Relaxed structures: Ta3NbC2N2

In Ta3NbC2N2, a fraction x of the Nb atoms was replaced by W. Every composition used one cell of 16 atoms with 2 of these sites, and the atoms and the lattice relaxed.

Ta3NbC2N2 (Pmm2), relaxed in PBEsol:
{"group": "Pmm2", "cell": {"a": 2.861, "b": 2.977, "c": 10.29}, "sites": [["C", "1a", 0, 0, 0.1679], ["C", "1b", 0, 0.5, 0.9123], ["N", "1a", 0, 0, 0.6637], ["N", "1b", 0, 0.5, 0.4231], ["Nb", "1d", 0.5, 0.5, 0.2514], ["Ta", "1c", 0.5, 0, 0.5011], ["Ta", "1c", 0.5, 0, 0.9987], ["Ta", "1d", 0.5, 0.5, 0.7484]]}

Ta6NbWC4N4 (Fmm2), relaxed in PBEsol:
{"group": "Fmm2", "cell": {"a": 5.72, "b": 5.921, "c": 20.457}, "sites": [["C", "8b", 0.25, 0.25, 0.4145], ["C", "8d", 0.2479, 0, 0.5434], ["N", "8b", 0.25, 0.25, 0.1687], ["N", "8d", 0.2465, 0, 0.7901], ["Nb", "4a", 0, 0, 0.3742], ["Ta", "4a", 0, 0, 0.1259], ["Ta", "4a", 0, 0, 0.6257], ["Ta", "8c", 0, 0.2471, 0.9998], ["Ta", "8c", 0, 0.2487, 0.7504], ["W", "4a", 0, 0, 0.8737]]}

Ta3WC2N2 (Pmm2), relaxed in r2SCAN:
{"group": "Pmm2", "cell": {"a": 2.868, "b": 2.952, "c": 10.26}, "sites": [["C", "1a", 0, 0, 0.1726], ["C", "1b", 0, 0.5, 0.9136], ["N", "1a", 0, 0, 0.661], ["N", "1b", 0, 0.5, 0.4174], ["Ta", "1c", 0.5, 0, 0.0022], ["Ta", "1c", 0.5, 0, 0.4986], ["Ta", "1d", 0.5, 0.5, 0.749], ["W", "1d", 0.5, 0.5, 0.2523]]}

Ta3WC2N2 (Pmm2), relaxed in PBEsol:
{"group": "Pmm2", "cell": {"a": 2.856, "b": 2.941, "c": 10.198}, "sites": [["C", "1c", 0.5, 0, 0.1727], ["C", "1d", 0.5, 0.5, 0.9138], ["N", "1c", 0.5, 0, 0.6614], ["N", "1d", 0.5, 0.5, 0.4172], ["Ta", "1a", 0, 0, 0.0018], ["Ta", "1a", 0, 0, 0.4984], ["Ta", "1b", 0, 0.5, 0.7489], ["W", "1b", 0, 0.5, 0.2525]]}
